Relaxed structures: Cu6Zn5Ge

One point defect at a time was put into Cu6Zn5Ge: Cu vacancy (next to 4 Cu, 2 Ge and 6 Zn); Cu vacancy (next to 4 Cu, 1 Ge and 7 Zn); N interstitial. The perfect cell has 24 atoms. Its lattice was held, and the atoms relaxed.

A neutral Cu vacancy (next to 4 Cu, 2 Ge and 6 Zn) in Cu6Zn5Ge (P2/m), 24-atom cell, relaxed in r2SCAN:
23
Lattice="2.8727 0 6.3456 -4.4535 5.3444 0.0529 -4.4535 -5.3444 0.0529" pbc="T T T"
Zn -2.11 0.031 0.035
Ge -6.595 -2.698 0.087
Cu -4.453 -1.271 0.053
Cu -4.453 1.312 0.053
Cu -4.453 3.89 0.053
Cu -6.059 -1.322 2.142
Cu -1.594 -1.313 2.11
Zn 0.551 0.006 2.107
Zn -3.891 -2.671 2.205
Zn -3.873 -0.001 2.191
Cu -6.09 1.322 2.172
Cu -1.615 1.335 2.155
Zn -3.886 2.68 2.233
Zn -2.143 -2.671 4.246
Zn -2.148 2.68 4.219
Cu -4.44 -1.313 4.341
Cu 0.025 -1.322 4.309
Zn -6.585 0.006 4.344
Zn -2.161 -0.001 4.261
Cu -4.419 1.335 4.297
Cu 0.055 1.322 4.279
Ge 0.561 -2.698 6.364
Zn -3.924 0.031 6.416

A neutral Cu vacancy (next to 4 Cu, 2 Ge and 6 Zn) in Cu6Zn5Ge (P2/m), 24-atom cell, relaxed in PBEsol:
23
Lattice="2.8555 0 6.3185 -4.4338 5.3251 0.0558 -4.4338 -5.3251 0.0558" pbc="T T T"
Zn -2.102 0.029 0.039
Ge -6.557 -2.691 0.093
Cu -4.434 -1.265 0.056
Cu -4.434 1.31 0.056
Cu -4.434 3.873 0.056
Cu -6.03 -1.312 2.143
Cu -1.583 -1.311 2.106
Zn 0.553 0.012 2.087
Zn -3.874 -2.663 2.197
Zn -3.847 -0.002 2.18
Cu -6.056 1.317 2.168
Cu -1.605 1.329 2.151
Zn -3.864 2.671 2.224
Zn -2.138 -2.663 4.233
Zn -2.148 2.671 4.206
Cu -4.429 -1.311 4.324
Cu 0.018 -1.312 4.287
Zn -6.566 0.012 4.343
Zn -2.165 -0.002 4.25
Cu -4.407 1.329 4.279
Cu 0.044 1.317 4.262
Ge 0.545 -2.691 6.337
Zn -3.911 0.029 6.391

A neutral Cu vacancy (next to 4 Cu, 1 Ge and 7 Zn) in Cu6Zn5Ge (P2/m), 24-atom cell, relaxed in r2SCAN:
23
Lattice="2.8727 0 6.3456 -4.4535 5.3444 0.0529 -4.4535 -5.3444 0.0529" pbc="T T T"
Ge -2.247 -2.668 0.052
Zn -6.681 0.005 0.114
Cu -4.478 1.341 0.089
Cu -1.611 -1.308 2.126
Cu -1.641 1.321 2.062
Cu -6.05 -1.369 2.169
Zn -3.878 -0.006 2.209
Zn 0.547 0.02 2.201
Cu -6.075 1.331 2.229
Zn -3.872 2.682 2.231
Zn -3.911 -2.716 2.29
Zn -2.181 -2.673 4.231
Zn -2.038 2.622 4.215
Cu 0.066 -1.41 4.274
Cu -4.39 -1.266 4.33
Zn -6.62 -0.007 4.293
Zn -2.015 0.042 4.254
Cu -4.401 1.327 4.35
Zn 0.594 0.041 6.262
Ge 0.598 2.679 6.298
Cu -1.611 -4.026 6.392
Cu -1.577 -1.314 6.393
Cu -1.617 4.026 6.373

A neutral Cu vacancy (next to 4 Cu, 1 Ge and 7 Zn) in Cu6Zn5Ge (P2/m), 24-atom cell, relaxed in PBEsol:
23
Lattice="2.8555 0 6.3185 -4.4338 5.3251 0.0558 -4.4338 -5.3251 0.0558" pbc="T T T"
Ge -2.237 -2.657 0.055
Zn -6.654 0.004 0.119
Cu -4.462 1.337 0.094
Cu -1.601 -1.304 2.119
Cu -1.632 1.315 2.051
Cu -6.022 -1.36 2.166
Zn -3.853 -0.006 2.196
Zn 0.549 0.02 2.19
Cu -6.043 1.325 2.226
Zn -3.851 2.671 2.224
Zn -3.896 -2.707 2.288
Zn -2.176 -2.662 4.216
Zn -2.01 0.045 4.243
Zn -2.023 2.611 4.201
Cu 0.058 -1.408 4.255
Cu -4.378 -1.251 4.313
Zn -6.607 -0.004 4.287
Cu -4.388 1.322 4.335
Zn 0.584 0.039 6.234
Ge 0.587 2.663 6.261
Cu -1.607 -4.009 6.369
Cu -1.58 -1.316 6.371
Cu -1.614 4.013 6.353

A neutral N interstitial in Cu6Zn5Ge (P2/m), 24-atom cell, relaxed in r2SCAN:
25
Lattice="2.8727 0 6.3456 -4.4535 5.3444 0.0529 -4.4535 -5.3444 0.0529" pbc="T T T"
Ge -6.6 -2.554 0.082
Cu -4.446 -1.33 0.092
Zn -2.011 0.053 0.089
Cu -4.446 1.436 0.092
Ge -6.6 2.66 0.082
Cu -1.586 -1.319 2.082
Zn 0.605 0.053 2.072
Cu -1.586 1.424 2.082
Zn -3.83 -2.636 2.165
Cu -5.988 -1.235 2.153
Zn -3.833 0.053 2.19
Cu -5.988 1.341 2.153
Zn -3.83 2.742 2.165
Cu 0.027 -1.359 4.142
Zn -2.303 0.053 4.096
Cu 0.027 1.465 4.142
Zn -2.176 -2.694 4.155
Zn -2.176 2.8 4.155
Cu -4.4 -1.311 4.311
Zn -6.522 0.053 4.261
Cu -4.4 1.417 4.311
N -0.743 0.053 5.282
Cu -1.546 -3.934 6.324
Cu -1.546 4.04 6.324
Zn -3.837 0.053 6.395

A neutral N interstitial in Cu6Zn5Ge (P2/m), 24-atom cell, relaxed in PBEsol:
25
Lattice="2.8555 0 6.3185 -4.4338 5.3251 0.0558 -4.4338 -5.3251 0.0558" pbc="T T T"
Ge -6.578 -2.555 0.084
Cu -4.431 -1.326 0.085
Zn -1.996 0.053 0.096
Cu -4.431 1.432 0.085
Ge -6.578 2.66 0.084
Cu -1.573 -1.314 2.081
Cu -5.963 -1.231 2.15
Zn 0.609 0.053 2.061
Cu -5.963 1.337 2.15
Cu -1.573 1.419 2.081
Zn -3.813 -2.625 2.159
Zn -3.811 0.053 2.168
Zn -3.813 2.73 2.159
Zn -2.168 -2.676 4.144
Cu 0.027 -1.351 4.131
Zn -2.303 0.053 4.085
Cu 0.027 1.457 4.131
Zn -2.168 2.782 4.144
Cu -4.392 -1.303 4.292
Zn -6.515 0.053 4.254
Cu -4.392 1.408 4.292
N -0.741 0.053 5.267
Cu -1.538 -3.917 6.303
Cu -1.538 4.022 6.303
Zn -3.817 0.053 6.369
